Relaxed structures: AgCuAl2

In AgCuAl2, every Ag atom was replaced by Pt or Au. Each began in the structure of AgCuAl2, and the atoms and the lattice relaxed within its symmetry.

AgCuAl2 (P2/m), relaxed in PBEsol (VASP):
{"group": "P2/m", "cell": {"a": 4.56, "b": 2.863, "c": 4.853, "beta": 111.0}, "sites": [["Ag", "1g", 0.5, 0, 0.5], ["Al", "1a", 0, 0, 0], ["Al", "1f", 0, 0.5, 0.5], ["Cu", "1e", 0.5, 0.5, 0]]}

AgCuAl2 (P2/m), relaxed in LDA (SIESTA):
{"group": "P2/m", "cell": {"a": 4.525, "b": 2.834, "c": 4.794, "beta": 110.9}, "sites": [["Ag", "1g", 0.5, 0, 0.5], ["Al", "1a", 0, 0, 0], ["Al", "1f", 0, 0.5, 0.5], ["Cu", "1e", 0.5, 0.5, 0]]}

PtCuAl2 (P2/m), relaxed in PBE (Quantum ESPRESSO):
{"group": "P2/m", "cell": {"a": 4.438, "b": 2.858, "c": 4.864, "beta": 111.26}, "sites": [["Al", "1a", 0, 0, 0], ["Al", "1f", 0, 0.5, 0.5], ["Cu", "1e", 0.5, 0.5, 0], ["Pt", "1g", 0.5, 0, 0.5]]}

AuCuAl2 (P2/m), relaxed in PBE (Quantum ESPRESSO):
{"group": "P2/m", "cell": {"a": 4.485, "b": 3.093, "c": 4.8, "beta": 111.19}, "sites": [["Al", "1a", 0, 0, 0], ["Al", "1f", 0, 0.5, 0.5], ["Au", "1g", 0.5, 0, 0.5], ["Cu", "1e", 0.5, 0.5, 0]]}

AuCuAl2 (P2/m), relaxed in LDA (SIESTA):
{"group": "P2/m", "cell": {"a": 4.432, "b": 2.975, "c": 4.717, "beta": 110.83}, "sites": [["Al", "1a", 0, 0, 0], ["Al", "1f", 0, 0.5, 0.5], ["Au", "1g", 0.5, 0, 0.5], ["Cu", "1e", 0.5, 0.5, 0]]}
